Orthorhombic MnCoPtNi from first principles

This crystal was derived from FeCoPtNi (Pmmm; itself made from Ni3Fe by substitution) by replacing Fe by Mn.

Our DFT code relaxed the cell in LDA, with our DFT code's soft PAW datasets, plane waves to 420 eV, Gaussian smearing of 0.1 eV. That geometry also served for PBEsol (VASP) and all-electron PW91 (FLEUR). A copy was also relaxed with the machine-learned potential PET-OMat-S.

Computing times, on virtual CPUs of a shared Intel Xeon (Granite Rapids) server
Method | k-points | One run
LDA (our DFT code) | 10×10×10 | 2.4 min on 2 CPUs
PBEsol (VASP) | 10×10×10 | not given
PW91 (FLEUR) | 10×10×10 | not given
PET-OMat-S | n/a | under 1 s on 1 CPU
One run is the wall time to compute the 4-atom cell from scratch, at fixed geometry with those k-points, plus any analysis of its bands, orbitals and charges, which differs between methods.

The density of states is a broadened average over interpolated bands, and can be 20% or more from the value at the Fermi level itself. The formation energy's elemental references include antiferromagnetic fcc Mn. The Fermi velocity is from interpolated bands, which at times puts it 10 to 20% too low. Bulk MnCoPtNi was computed with parallel spins. At its relaxed geometry under LDA, the lower of two antiparallel starts ends about 20 meV per magnetic atom higher, and no other order was tried.

data_MnCoPtNi
_symmetry_space_group_name_H-M 'Pmmm'
_symmetry_Int_Tables_number 47
_cell_length_a 3.544
_cell_length_b 3.567
_cell_length_c 3.632
_cell_angle_alpha 90
_cell_angle_beta 90
_cell_angle_gamma 90
loop_
_atom_site_label
_atom_site_fract_x
_atom_site_fract_y
_atom_site_fract_z
Mn1 0 0 0
Co1 0.5 0.5 0
Ni1 0.5 0 0.5
Pt1 0 0.5 0.5

At 0 K, PET-OMat-S finds no imaginary vibration in a supercell of 32 atoms.

Property | LDA | PET-OMat-S | PBEsol | PW91
Formation energy (eV/atom) | −0.087 | −0.170 | n/a | n/a
Spin moment per atom (μB) | 1.01 | n/a | 1.05 | 1.06
Volume per atom (Å³) | 11.48 | 12.52 | n/a | n/a
Bulk modulus (GPa) | n/a | 119 | n/a | n/a
Density of states at E_F (states/eV per atom) | 1.07 | n/a | 0.98 | 0.93
Mean Fermi velocity (10⁵ m/s) | 2.8 | n/a | 2.9 | 3.0

It has no band gap in LDA, and the states at the Fermi level are mainly Co d, Mn d and Ni d.